Computed properties of Pb2P2O7 (C2/m)

Pb2P2O7 was modelled from Sr2P2O7 (C2/m) by replacing Sr by Mg, then replacing Mg by Pb.

VASP relaxed the cell in r2SCAN, with PBE PAW potentials (O, P, Pb_d), a 520 eV cutoff, Gaussian smearing of 0.02 eV. That geometry also served for the hybrid HSE06 (VASP). A copy was also relaxed with PBEsol (VASP).

Computing times, on virtual CPUs of a shared Intel Xeon server
Method | k-points | One run
r2SCAN (VASP) | 5×5×6 | 3.9 min on 6 CPUs
PBEsol (VASP) | 5×5×6 | 4.6 min on 1 CPU
mTASK (VASP) | 5×5×6 | 3.1 min on 2 CPUs
mBJ (VASP) | 5×5×6 | 4.6 min on 2 CPUs
LC-ωPBE (VASP) | 3×3×3 | 3.5 min on 16 CPUs
HSE06 (VASP) | 3×3×4 | 7.8 min on 16 CPUs
HSE06+BSE (VASP) | 4×4×5 | 13 min on 16 CPUs
One run is the wall time to compute the 11-atom cell from scratch, at fixed geometry with those k-points, plus any analysis of its bands, orbitals and charges, which differs between methods. Semilocal runs correct the energies, forces and stresses of HSE06 (VASP) for a coarse k-mesh, and a single run's time leaves them out. The time of a method with +BSE in its name includes its semilocal bands and screening, but not the run whose gap it borrows.

A machine-learned potential finds that this structure, once disturbed, distorts and gains at least 7 meV per atom. Spin-orbit coupling is left out of the properties listed below, though the crystal holds Pb. The formation energy's elemental references include orthorhombic P. Optical values are for the mean permittivity over polarisations, from direct transitions, broadened by 0.1 eV or more, and lack excitons, local fields and phonons. They have a k-mesh of their own (8×8×10), which can leave them a few per cent off. For HSE06 they come from the transitions of r2SCAN, all moved by the difference between the direct gaps, which can jump by a few tenths of an eV where that gap changes its k-point or its bands. The onset of absorption is not the band gap. In tests on known crystals, it was typically 23% too low in PBEsol and 8% too low in r2SCAN, but 9% too high with the hybrid HSE06. The HSE06 k-mesh is coarse, which can put its gap about 0.05 eV off.

{"space_group": "C2/m (No. 12)", "abc_angstrom": [7.065, 10.068, 4.724], "angles": [90, 99.9, 90], "sites": [["O", "2c", 0, 0, 0.5], ["O", "4i", 0.654, 0, 0.2696], ["O", "8j", 0.2381, 0.1272, 0.2742], ["P", "4i", 0.2144, 0, 0.4362], ["Pb", "4g", 0, 0.3107, 0]]}

Property | Method and value
Band gap (eV) | r2SCAN gives 3.45, HSE06 gives 4.30, PBEsol gives 2.96
Formation energy (eV/atom) | r2SCAN gives −2.141, PBEsol gives −2.005
Volume per atom (Å³) | r2SCAN gives 15.04, PBEsol gives 15.01
Onset of strong absorption (10 per μm), in eV | r2SCAN gives 4.68, HSE06 gives 5.50, PBEsol gives 4.18

In r2SCAN the gap is indirect; the valence edge is mainly O p and Pb s. LC-ωPBE typically makes a semiconductor's gap 4.5 eV too wide. The hybrid LC-ωPBE in the program VASP disagrees on the band gap, giving 9.38 eV. Excitons were added by the Bethe-Salpeter equation (HSE06+BSE, in VASP), on PBEsol bands moved rigidly to the gap of HSE06. The equation's k-mesh and limited bands can put its refractive index 5% off, or 10% near the absorption edge. HSE06's gap is often 1 to 3 eV too narrow in a wide-gap crystal, and about 1 eV in a thin film, which puts the excitons too low by as much, and an index up to 15% too high. In HSE06+BSE, the mean refractive index at 589 nm is 2.08.

At 0 K, PBEsol finds no imaginary vibration at the zone centre, though the machine-learned potential MACE-MPA-0 finds almost no stiffness against one strain.